Relaxed structures: InGa2N3

In InGa2N3, one Ga atom in 8 (site 2 of 2) was replaced by Si or Fe. All runs used one cell of 24 atoms, in which the atoms and the lattice relaxed.

InGa2N3 (P3m1), relaxed in LDA (VASP):
{"group": "P3m1", "cell": {"a": 3.262, "c": 8.067}, "sites": [["Ga", "1a", 0, 0, 0.3254], ["Ga", "1b", "1/3", "2/3", 0.0104], ["In", "1c", "2/3", "1/3", 0.6687], ["N", "1a", 0, 0, 0.5611], ["N", "1b", "1/3", "2/3", 0.2495], ["N", "1c", "2/3", "1/3", 0.9349]]}

Si substituting for Ga (site 2 of 2) in InGa2N3 (P3m1), 1 in 8, relaxed in LDA (VASP):
{"group": "P3m1", "cell": {"a": 6.485, "c": 8.093}, "sites": [["Ga", "1c", "2/3", "1/3", 0.9939], ["Ga", "3d", 0.1645, 0.3291, 0.9899], ["Ga", "3d", 0.5024, 0.0048, 0.6719], ["In", "1b", "1/3", "2/3", 0.3224], ["In", "3d", 0.3297, 0.1648, 0.3331], ["N", "1a", 0, 0, 0.4623], ["N", "1b", "1/3", "2/3", 0.052], ["N", "1c", "2/3", "1/3", 0.7536], ["N", "3d", 0.0025, 0.5012, 0.4393], ["N", "3d", 0.1542, 0.3084, 0.7462], ["N", "3d", 0.3323, 0.1662, 0.0666], ["Si", "1a", 0, 0, 0.6749]]}

Fe substituting for Ga (site 2 of 2) in InGa2N3 (P3m1), 1 in 8, spin-polarized, relaxed in LDA (VASP):
{"group": "P3m1", "cell": {"a": 6.528, "c": 8.06}, "sites": [["Fe", "1a", 0, 0, 0.6778], ["Ga", "1c", "2/3", "1/3", 0.9894], ["Ga", "3d", 0.0001, 0.5, 0.6744], ["Ga", "3d", 0.1665, 0.333, 0.9888], ["In", "1b", "1/3", "2/3", 0.3309], ["In", "3d", 0.3328, 0.1664, 0.3314], ["N", "1a", 0, 0, 0.4442], ["N", "1b", "1/3", "2/3", 0.065], ["N", "1c", "2/3", "1/3", 0.7502], ["N", "3d", 0.1676, 0.3352, 0.7498], ["N", "3d", 0.3332, 0.1666, 0.0648], ["N", "3d", 0.5001, 0.0002, 0.4383]]}
